Relaxed structures: Ta5N6

In Ta5N6, every Ta atom was replaced by Nb or W. Each began in the structure of Ta5N6, and the atoms and the lattice relaxed within its symmetry.

Nb5N6 (P63/mcm), relaxed in PBE (VASP):
{"group": "P6_3/mcm", "cell": {"a": 5.224, "c": 10.403}, "sites": [["N", "12k", 0, 0.3396, 0.6225], ["Nb", "4d", "1/3", "2/3", 0], ["Nb", "6g", 0, 0.3247, 0.25]]}

W5N6 (P63/mcm), held on the lattice of Ta5N6, relaxed in PBE (VASP):
{"group": "P6_3/mcm", "cell": {"a": 5.218, "c": 10.451}, "sites": [["N", "12k", 0, 0.3374, 0.629], ["W", "4d", "1/3", "2/3", 0], ["W", "6g", 0, 0.325, 0.25]]}
